Monoclinic Cd4Hg3S6Se from first principles

The starting structure is that of CdS (F-43m), with 3/7 of the Cd replaced by Hg and 1/7 of the S replaced by Se in one ordered arrangement.

Our DFT code relaxed the cell in r2SCAN, with our DFT code's soft PAW datasets, plane waves to 500 eV, Gaussian smearing of 0.02 eV. A copy was also relaxed with PBEsol (our DFT code) and the machine-learned potential PET-OMat-S.

Computing times, on virtual CPUs of a shared AMD EPYC server
Method | k-points | One run
r2SCAN (our DFT code) | 6×6×3 | 4 min on 2 CPUs
r2SCAN (VASP) | 6×6×3 | not given
PBEsol (our DFT code) | 6×6×3 | 3.2 min on 1 CPU
r2SCAN+D3(BJ) (our DFT code) | 6×6×3 | 2 min on 1 CPU
HSE06 (VASP) | 3×3×2 | not given
PET-OMat-S | n/a | under 1 s on 1 CPU
One run is the wall time to compute the 14-atom cell from scratch, at fixed geometry with those k-points, plus any analysis of its bands, orbitals and charges, which differs between methods. Semilocal runs correct the energies, forces and stresses of HSE06 (VASP) for a coarse k-mesh, and a single run's time leaves them out.

The formation energy's elemental references include the S8 molecule.

The crystal is monoclinic (Cm). Its primitive cell in POSCAR format:
Cd4Hg3S6Se
1.0
0 -4.2013 0
-9.1305 2.1006 0.0016
3.8461 0 -9.5334
S Se Cd Hg
6 1 4 3
Direct
0.7139 0.4279 0.898
0.858 0.7161 0.3152
0.4312 0.8623 0.0365
0.0046 0.0091 0.7522
0.5687 0.1375 0.464
0.1397 0.2795 0.1788
0.2846 0.5692 0.6059
0.9987 0.9974 0.9956
0.5737 0.1473 0.7153
0.1368 0.2736 0.4242
0.428 0.8559 0.2822
0.7123 0.4246 0.1478
0.2863 0.5727 0.8661
0.8635 0.727 0.5682

Property | r2SCAN | PBEsol | PET-OMat-S
Formation energy (eV/atom) | −0.565 | −0.447 | −0.424
Bulk modulus (GPa) | n/a | 59 | 50
Shear modulus (GPa) | n/a | 17 | 17

At 0 K, PBEsol finds no imaginary vibration at the zone centre.